Relaxed structures: ZrPd5Zn4

Films of ZrPd5Zn4 were cut with (110) or (101) faces. Each has the bulk's composition, and bare surfaces. Indices refer to the conventional cell of the ordered crystal (P4/mmm). The in-plane lattice was held at the bulk's, and all atoms relaxed.

The (110) surface of ZrPd5Zn4 (P4/mmm), 8.5 Å film, relaxed in r2SCAN:
40
Lattice="16.0914 0 0 0 4.2814 0 0 0 19.3741" pbc="T T F"
Zr 0 2.141 6.355
Zn 3.464 2.141 6.352
Zn 6.498 2.141 6.413
Zn 9.593 2.141 6.413
Zn 12.627 2.141 6.352
Pd 1.921 0 6.59
Pd 4.973 0 6.621
Pd 8.046 0 6.59
Pd 11.119 0 6.621
Pd 14.17 0 6.59
Zr 0 0 8.606
Pd 1.891 2.141 8.551
Pd 4.989 2.141 8.608
Pd 8.046 2.141 8.599
Pd 11.102 2.141 8.608
Pd 14.2 2.141 8.551
Zn 3.432 0 8.687
Zn 6.52 0 8.662
Zn 9.571 0 8.662
Zn 12.659 0 8.687
Zn 3.432 2.141 10.687
Zn 6.52 2.141 10.712
Zn 9.571 2.141 10.712
Zn 12.659 2.141 10.687
Pd 1.891 0 10.823
Pd 4.989 0 10.766
Pd 8.046 0 10.775
Pd 11.102 0 10.766
Pd 14.2 0 10.823
Zr 0 2.141 10.769
Pd 1.921 2.141 12.784
Pd 4.973 2.141 12.753
Pd 8.046 2.141 12.784
Pd 11.119 2.141 12.753
Pd 14.17 2.141 12.784
Zr 0 0 13.019
Zn 3.464 0 13.022
Zn 6.498 0 12.961
Zn 9.593 0 12.961
Zn 12.627 0 13.022

The (110) surface of ZrPd5Zn4 (P4/mmm), 8.5 Å film, relaxed in PBEsol:
40
Lattice="16.0638 0 0 0 4.2457 0 0 0 19.3741" pbc="T T F"
Zr 0 2.123 6.425
Zn 3.465 2.123 6.369
Zn 6.494 2.123 6.414
Zn 9.569 2.123 6.414
Zn 12.599 2.123 6.369
Pd 1.925 0 6.628
Pd 4.972 0 6.642
Pd 8.032 0 6.612
Pd 11.092 0 6.642
Pd 14.138 0 6.628
Zr 0 0 8.635
Pd 1.898 2.123 8.553
Pd 4.989 2.123 8.605
Pd 8.032 2.123 8.597
Pd 11.075 2.123 8.605
Pd 14.165 2.123 8.553
Zn 3.438 0 8.702
Zn 6.514 0 8.675
Zn 9.55 0 8.675
Zn 12.626 0 8.702
Zr 0 2.123 10.739
Zn 3.438 2.123 10.672
Zn 6.514 2.123 10.699
Zn 9.55 2.123 10.699
Zn 12.626 2.123 10.672
Pd 1.898 0 10.821
Pd 4.989 0 10.769
Pd 8.032 0 10.777
Pd 11.075 0 10.769
Pd 14.165 0 10.821
Pd 1.925 2.123 12.746
Pd 4.972 2.123 12.732
Pd 11.092 2.123 12.732
Pd 14.138 2.123 12.746
Pd 8.032 2.123 12.762
Zr 0 0 12.949
Zn 3.465 0 13.005
Zn 6.494 0 12.96
Zn 9.569 0 12.96
Zn 12.599 0 13.005

The (101) surface of ZrPd5Zn4 (P4/mmm), 11.8 Å film, relaxed in r2SCAN:
40
Lattice="16.3737 0 0 0 3.0274 0 0 0 24.2573" pbc="T T F"
Zn 9.199 0 6.54
Pd 1.769 1.514 6.481
Zn 12.492 0 7.108
Pd 4.648 1.514 7.131
Pd 7.496 1.514 7.627
Zr 16.234 0 7.672
Pd 10.61 1.514 8.059
Zn 2.921 0 8.253
Pd 13.892 1.514 8.595
Zn 5.75 0 8.841
Zn 8.734 0 9.329
Pd 1.216 1.514 9.672
Zn 11.941 0 9.82
Pd 4.049 1.514 10.207
Zr 15.35 0 10.637
Pd 7.001 1.514 10.63
Pd 10.058 1.514 10.973
Zn 2.33 0 11.503
Pd 13.089 1.514 11.599
Zn 5.273 0 11.945
Zn 8.324 0 12.312
Pd 0.508 1.514 12.658
Zn 11.267 0 12.755
Pd 3.539 1.514 13.284
Zr 14.62 0 13.62
Pd 6.596 1.514 13.627
Pd 9.548 1.514 14.05
Zn 1.656 0 14.437
Pd 12.381 1.514 14.585
Zn 4.863 0 14.928
Zn 7.847 0 15.417
Pd 16.079 1.514 15.663
Zn 10.676 0 16.004
Pd 2.987 1.514 16.199
Zr 13.736 0 16.585
Pd 6.101 1.514 16.63
Zn 1.105 0 17.149
Pd 8.949 1.514 17.127
Zn 4.398 0 17.718
Pd 11.828 1.514 17.776

The (101) surface of ZrPd5Zn4 (P4/mmm), 11.8 Å film, relaxed in PBEsol:
40
Lattice="16.3419 0 0 0 3.0022 0 0 0 24.2573" pbc="T T F"
Pd 1.757 1.501 6.545
Zn 9.157 0 6.557
Zn 12.453 0 7.148
Pd 4.611 1.501 7.155
Pd 7.442 1.501 7.634
Zr 16.205 0 7.746
Pd 10.564 1.501 8.083
Zn 2.904 0 8.305
Pd 13.864 1.501 8.64
Zn 5.718 0 8.86
Zn 8.692 0 9.324
Pd 1.212 1.501 9.718
Zn 11.91 0 9.826
Pd 4.035 1.501 10.235
Pd 6.973 1.501 10.633
Zr 15.319 0 10.66
Pd 10.025 1.501 10.96
Zn 2.332 0 11.534
Pd 13.066 1.501 11.598
Zn 5.266 0 11.96
Zn 8.304 0 12.297
Zn 11.239 0 12.724
Pd 0.504 1.501 12.66
Pd 3.546 1.501 13.297
Zr 14.594 0 13.597
Pd 6.598 1.501 13.624
Pd 9.535 1.501 14.022
Zn 1.661 0 14.431
Pd 12.359 1.501 14.539
Zn 4.879 0 14.933
Zn 7.853 0 15.397
Pd 16.049 1.501 15.617
Zn 10.667 0 15.952
Pd 3.007 1.501 16.174
Zr 13.708 0 16.511
Pd 6.129 1.501 16.624
Zn 1.117 0 17.109
Pd 8.96 1.501 17.102
Zn 4.414 0 17.701
Pd 11.813 1.501 17.712
